NbWS2Se2 (P-3m1)

The starting structure is that of WSe2 (P6_3/mmc), with 1/2 of the W replaced by Nb and 1/2 of the Se replaced by S in one ordered arrangement.

We optimised the atoms and lattice with plane-wave r2SCAN+D3(BJ) in our DFT code, keeping the symmetry. For comparison we relaxed it with the hybrid HSE06+D3(BJ) (our DFT code) and rVV10 (our DFT code).

Computing times, on virtual CPUs of a shared AMD EPYC server
Method | k-points | One run
r2SCAN+D3(BJ) (our DFT code) | 10×10×1 | 28 s on 1 CPU
r2SCAN+D3(BJ) (VASP) | 10×10×1 | not given
rVV10 (our DFT code) | 10×10×1 | 23 s on 1 CPU
r2SCAN+D3(BJ)+SOC (VASP) | 10×10×1 | not given
r2SCAN+D3(BJ)-ATM (our DFT code) | 10×10×1 | 34 s on 2 CPUs
HLE17 (VASP) | 10×10×1 | not given
HSE06+D3(BJ) (our DFT code) | 10×10×1 | 48 s on 4 CPUs
HSE03 (VASP) | 6×6×1 | not given
PBEsol+DMFT (w2dynamics) | 12×12×2 | not given
One run is the wall time to compute the 12-atom cell from scratch, at fixed geometry with those k-points, plus any analysis of its bands, orbitals and charges, which differs between methods. DMFT's k-points and times are for primitive cells, which can have fewer atoms, and one run covers its bands and all the iterations of its loop.

The formation energy's elemental references include the S8 molecule. HSE06+D3(BJ) (our DFT code): In tests on layered crystals, this functional made a layer's own lattice about 1% too small, and put the layers about 3% too close. HSE06+D3(BJ) tends to make a metal's bands too wide and its moments too large, so a GGA is often nearer to measurement. The density of states is a broadened average over interpolated bands, and can be 20% or more from the value at the Fermi level itself.

Property | Method and value
Formation energy (eV/atom) | r2SCAN+D3(BJ) gives −0.950, HSE06+D3(BJ) gives −0.950, rVV10 gives −0.815
Volume per atom (Å³) | r2SCAN+D3(BJ) gives 19.91, HSE06+D3(BJ) gives 18.49, rVV10 gives 20.67
Bulk modulus (GPa) | r2SCAN+D3(BJ) gives 56, rVV10 gives 54
Density of states within 0.4 eV of E_F (states/eV per atom) | r2SCAN+D3(BJ) gives 0.36, HSE06+D3(BJ) gives 0.30, rVV10 gives 0.40

It has no band gap in r2SCAN+D3(BJ), and the states at the Fermi level are mainly Nb d. It has none in HSE06+D3(BJ) either. The tight-binding model GFN1-xTB disagrees on the density of states within 0.4 eV of E_F, giving 0.64 states/eV per atom. Dynamical mean-field theory (PBEsol+DMFT in w2dynamics; U = 3 eV and J = 0.48 eV on Nb d; a static U of 3 eV on S p and 3 eV on Se p) describes the paramagnet at 600 K. Such results depend on U and J, and some true Mott insulators stay metals. The paramagnet is a Fermi liquid. It has a mass enhancement of 1.1 and no large unscreened d moment.

At 0 K, rVV10 finds no imaginary vibration at the zone centre.

data_NbWS2Se2
_symmetry_space_group_name_H-M 'P-3m1'
_symmetry_Int_Tables_number 164
_cell_length_a 3.311
_cell_length_b 3.311
_cell_length_c 25.169
_cell_angle_alpha 90
_cell_angle_beta 90
_cell_angle_gamma 120
loop_
_atom_site_label
_atom_site_fract_x
_atom_site_fract_y
_atom_site_fract_z
S1 0.3333 0.6667 0.193
S2 0.6667 0.3333 0.44
Se1 0.3333 0.6667 0.0631
Se2 0.6667 0.3333 0.3142
Nb1 0.6667 0.3333 0.1319
W1 0.3333 0.6667 0.3807